Relaxed structures: CdHgTe2

In CdHgTe2, one Hg atom in 8 (site 2 of 2) was replaced by Li, Zn or Au. All runs used one cell of 32 atoms, in which the atoms and the lattice relaxed.

CdHgTe2 (P3m1), relaxed in r2SCAN:
{"group": "P3m1", "cell": {"a": 4.638, "c": 15.196}, "sites": [["Cd", "1a", 0, 0, 0.7496], ["Cd", "1c", "2/3", "1/3", 0.5002], ["Hg", "1a", 0, 0, 0.2504], ["Hg", "1c", "2/3", "1/3", 0.9999], ["Te", "1a", 0, 0, 0.4382], ["Te", "1a", 0, 0, 0.9368], ["Te", "1c", "2/3", "1/3", 0.1873], ["Te", "1c", "2/3", "1/3", 0.6875]]}

CdHgTe2 (P3m1), relaxed in PBEsol:
{"group": "P3m1", "cell": {"a": 4.593, "c": 15.054}, "sites": [["Cd", "1b", "1/3", "2/3", 0.4994], ["Cd", "1c", "2/3", "1/3", 0.2503], ["Hg", "1b", "1/3", "2/3", 0.0003], ["Hg", "1c", "2/3", "1/3", 0.7495], ["Te", "1b", "1/3", "2/3", 0.3125], ["Te", "1b", "1/3", "2/3", 0.813], ["Te", "1c", "2/3", "1/3", 0.0633], ["Te", "1c", "2/3", "1/3", 0.5619]]}

CdHgTe2 (P3m1), relaxed in r2SCAN+D3(BJ):
{"group": "P3m1", "cell": {"a": 4.608, "c": 15.109}, "sites": [["Cd", "1a", 0, 0, 0.7497], ["Cd", "1c", "2/3", "1/3", 0.5003], ["Hg", "1a", 0, 0, 0.2505], ["Hg", "1c", "2/3", "1/3", 0], ["Te", "1a", 0, 0, 0.4381], ["Te", "1a", 0, 0, 0.9367], ["Te", "1c", "2/3", "1/3", 0.1872], ["Te", "1c", "2/3", "1/3", 0.6875]]}

Li substituting for Hg (site 2 of 2) in CdHgTe2 (P3m1), 1 in 8, relaxed in r2SCAN:
{"group": "P3m1", "cell": {"a": 9.222, "c": 15.171}, "sites": [["Cd", "1a", 0, 0, 0.7501], ["Cd", "1b", "1/3", "2/3", 0.4949], ["Cd", "3d", 0.0014, 0.5007, 0.7497], ["Cd", "3d", 0.3282, 0.1641, 0.4995], ["Hg", "1b", "1/3", "2/3", 0.0077], ["Hg", "3d", 0.3355, 0.1678, 0.0043], ["Hg", "3d", 0.507, 0.0139, 0.2459], ["Li", "1a", 0, 0, 0.2556], ["Te", "1a", 0, 0, 0.4342], ["Te", "1a", 0, 0, 0.9369], ["Te", "1b", "1/3", "2/3", 0.1921], ["Te", "1b", "1/3", "2/3", 0.6841], ["Te", "3d", 0.0014, 0.5007, 0.9372], ["Te", "3d", 0.3202, 0.1601, 0.1886], ["Te", "3d", 0.3338, 0.1669, 0.6873], ["Te", "3d", 0.5013, 0.0026, 0.4357]]}

Li substituting for Hg (site 2 of 2) in CdHgTe2 (P3m1), 1 in 8, relaxed in PBEsol:
{"group": "P3m1", "cell": {"a": 9.126, "c": 15.005}, "sites": [["Cd", "1a", 0, 0, 0.75], ["Cd", "1b", "1/3", "2/3", 0.4952], ["Cd", "3d", 0.0014, 0.5007, 0.7499], ["Cd", "3d", 0.3281, 0.1641, 0.4996], ["Hg", "1b", "1/3", "2/3", 0.0065], ["Hg", "3d", 0.3349, 0.1675, 0.0043], ["Hg", "3d", 0.5062, 0.0124, 0.2461], ["Li", "1a", 0, 0, 0.2549], ["Te", "1a", 0, 0, 0.4335], ["Te", "1a", 0, 0, 0.9367], ["Te", "1b", "1/3", "2/3", 0.1917], ["Te", "1b", "1/3", "2/3", 0.6841], ["Te", "3d", 0.0009, 0.5005, 0.9372], ["Te", "3d", 0.3197, 0.1598, 0.1889], ["Te", "3d", 0.3339, 0.167, 0.6872], ["Te", "3d", 0.5013, 0.0027, 0.4357]]}

Li substituting for Hg (site 2 of 2) in CdHgTe2 (P3m1), 1 in 8, relaxed in r2SCAN+D3(BJ):
{"group": "P3m1", "cell": {"a": 9.157, "c": 15.083}, "sites": [["Cd", "1a", 0, 0, 0.75], ["Cd", "1b", "1/3", "2/3", 0.4947], ["Cd", "3d", 0.0016, 0.5008, 0.7499], ["Cd", "3d", 0.3279, 0.1639, 0.4996], ["Hg", "1b", "1/3", "2/3", 0.0082], ["Hg", "3d", 0.3353, 0.1676, 0.0046], ["Hg", "3d", 0.5072, 0.0143, 0.2459], ["Li", "1a", 0, 0, 0.2555], ["Te", "1a", 0, 0, 0.4331], ["Te", "1a", 0, 0, 0.9365], ["Te", "1b", "1/3", "2/3", 0.1926], ["Te", "1b", "1/3", "2/3", 0.6836], ["Te", "3d", 0.0015, 0.5007, 0.9372], ["Te", "3d", 0.3185, 0.1593, 0.1888], ["Te", "3d", 0.334, 0.167, 0.6871], ["Te", "3d", 0.5014, 0.0029, 0.4355]]}

Zn substituting for Hg (site 2 of 2) in CdHgTe2 (P3m1), 1 in 8, relaxed in r2SCAN:
{"group": "P3m1", "cell": {"a": 9.229, "c": 15.142}, "sites": [["Cd", "1a", 0, 0, 0.7483], ["Cd", "1b", "1/3", "2/3", 0.5026], ["Cd", "3d", 0.3303, 0.1651, 0.4974], ["Cd", "3d", 0.5012, 0.0023, 0.7505], ["Hg", "1b", "1/3", "2/3", 0.9922], ["Hg", "3d", 0.0033, 0.5016, 0.2496], ["Hg", "3d", 0.3288, 0.1644, 0.0056], ["Te", "1a", 0, 0, 0.4274], ["Te", "1a", 0, 0, 0.9356], ["Te", "1b", "1/3", "2/3", 0.1823], ["Te", "1b", "1/3", "2/3", 0.69], ["Te", "3d", 0.0012, 0.5006, 0.4378], ["Te", "3d", 0.3187, 0.1593, 0.1928], ["Te", "3d", 0.333, 0.1665, 0.6851], ["Te", "3d", 0.5026, 0.0051, 0.9382], ["Zn", "1a", 0, 0, 0.2504]]}

Zn substituting for Hg (site 2 of 2) in CdHgTe2 (P3m1), 1 in 8, relaxed in PBEsol:
{"group": "P3m1", "cell": {"a": 9.14, "c": 15.004}, "sites": [["Cd", "1a", 0, 0, 0.7486], ["Cd", "1b", "1/3", "2/3", 0.5027], ["Cd", "3d", 0.3301, 0.165, 0.4978], ["Cd", "3d", 0.5011, 0.0022, 0.7504], ["Hg", "1b", "1/3", "2/3", 0.9945], ["Hg", "3d", 0.0018, 0.5009, 0.2498], ["Hg", "3d", 0.3296, 0.1648, 0.0048], ["Te", "1a", 0, 0, 0.4274], ["Te", "1a", 0, 0, 0.9356], ["Te", "1b", "1/3", "2/3", 0.1832], ["Te", "1b", "1/3", "2/3", 0.6899], ["Te", "3d", 0.0011, 0.5005, 0.4379], ["Te", "3d", 0.3191, 0.1596, 0.1921], ["Te", "3d", 0.333, 0.1665, 0.6852], ["Te", "3d", 0.5022, 0.0044, 0.938], ["Zn", "1a", 0, 0, 0.2501]]}

Zn substituting for Hg (site 2 of 2) in CdHgTe2 (P3m1), 1 in 8, relaxed in r2SCAN+D3(BJ):
{"group": "P3m1", "cell": {"a": 9.168, "c": 15.056}, "sites": [["Cd", "1a", 0, 0, 0.7483], ["Cd", "1b", "1/3", "2/3", 0.503], ["Cd", "3d", 0.3301, 0.1651, 0.4974], ["Cd", "3d", 0.5013, 0.0026, 0.7506], ["Hg", "1b", "1/3", "2/3", 0.9916], ["Hg", "3d", 0.0034, 0.5017, 0.2496], ["Hg", "3d", 0.3286, 0.1643, 0.006], ["Te", "1a", 0, 0, 0.4271], ["Te", "1a", 0, 0, 0.9354], ["Te", "1b", "1/3", "2/3", 0.1817], ["Te", "1b", "1/3", "2/3", 0.6903], ["Te", "3d", 0.0014, 0.5007, 0.4377], ["Te", "3d", 0.3186, 0.1593, 0.1929], ["Te", "3d", 0.333, 0.1665, 0.685], ["Te", "3d", 0.5028, 0.0057, 0.9382], ["Zn", "1a", 0, 0, 0.2503]]}

Au substituting for Hg (site 2 of 2) in CdHgTe2 (P3m1), 1 in 8, spin-polarized, relaxed in r2SCAN:
{"group": "P3m1", "cell": {"a": 9.224, "c": 15.174}, "sites": [["Au", "1a", 0, 0, 0.2511], ["Cd", "1a", 0, 0, 0.7504], ["Cd", "1b", "1/3", "2/3", 0.4977], ["Cd", "3d", 0.0005, 0.5002, 0.75], ["Cd", "3d", 0.3292, 0.1646, 0.4995], ["Hg", "1b", "1/3", "2/3", 0.0022], ["Hg", "3d", 0.3336, 0.1668, 0.0038], ["Hg", "3d", 0.5033, 0.0065, 0.248], ["Te", "1a", 0, 0, 0.4322], ["Te", "1a", 0, 0, 0.9373], ["Te", "1b", "1/3", "2/3", 0.1887], ["Te", "1b", "1/3", "2/3", 0.6859], ["Te", "3d", 0.3204, 0.1602, 0.1895], ["Te", "3d", 0.3333, 0.1667, 0.687], ["Te", "3d", 0.5002, 0.0004, 0.9372], ["Te", "3d", 0.5007, 0.0013, 0.4366]]}

Au substituting for Hg (site 2 of 2) in CdHgTe2 (P3m1), 1 in 8, spin-polarized, relaxed in PBEsol:
{"group": "P3m1", "cell": {"a": 9.132, "c": 15.039}, "sites": [["Au", "1a", 0, 0, 0.2501], ["Cd", "1a", 0, 0, 0.7509], ["Cd", "1b", "1/3", "2/3", 0.4982], ["Cd", "3d", 0.0004, 0.5002, 0.75], ["Cd", "3d", 0.3287, 0.1644, 0.5], ["Hg", "1b", "1/3", "2/3", 0.0015], ["Hg", "3d", 0.3338, 0.1669, 0.0032], ["Hg", "3d", 0.5027, 0.0055, 0.2485], ["Te", "1a", 0, 0, 0.4312], ["Te", "1a", 0, 0, 0.9375], ["Te", "1b", "1/3", "2/3", 0.1882], ["Te", "1b", "1/3", "2/3", 0.6862], ["Te", "3d", 0.3206, 0.1603, 0.1892], ["Te", "3d", 0.3331, 0.1666, 0.6872], ["Te", "3d", 0.5003, 0.0005, 0.9371], ["Te", "3d", 0.5007, 0.0014, 0.4369]]}

Au substituting for Hg (site 2 of 2) in CdHgTe2 (P3m1), 1 in 8, spin-polarized, relaxed in r2SCAN+D3(BJ):
{"group": "P3m1", "cell": {"a": 9.165, "c": 15.084}, "sites": [["Au", "1a", 0, 0, 0.252], ["Cd", "1a", 0, 0, 0.7504], ["Cd", "1b", "1/3", "2/3", 0.4972], ["Cd", "3d", 0.0008, 0.5004, 0.7501], ["Cd", "3d", 0.3296, 0.1648, 0.4997], ["Hg", "1b", "1/3", "2/3", 0.0034], ["Hg", "3d", 0.3338, 0.1669, 0.0036], ["Hg", "3d", 0.5038, 0.0076, 0.2476], ["Te", "1a", 0, 0, 0.4328], ["Te", "1a", 0, 0, 0.9371], ["Te", "1b", "1/3", "2/3", 0.1895], ["Te", "1b", "1/3", "2/3", 0.6854], ["Te", "3d", 0, 0.5, 0.9372], ["Te", "3d", 0.32, 0.16, 0.1892], ["Te", "3d", 0.3335, 0.1667, 0.687], ["Te", "3d", 0.5008, 0.0015, 0.4363]]}
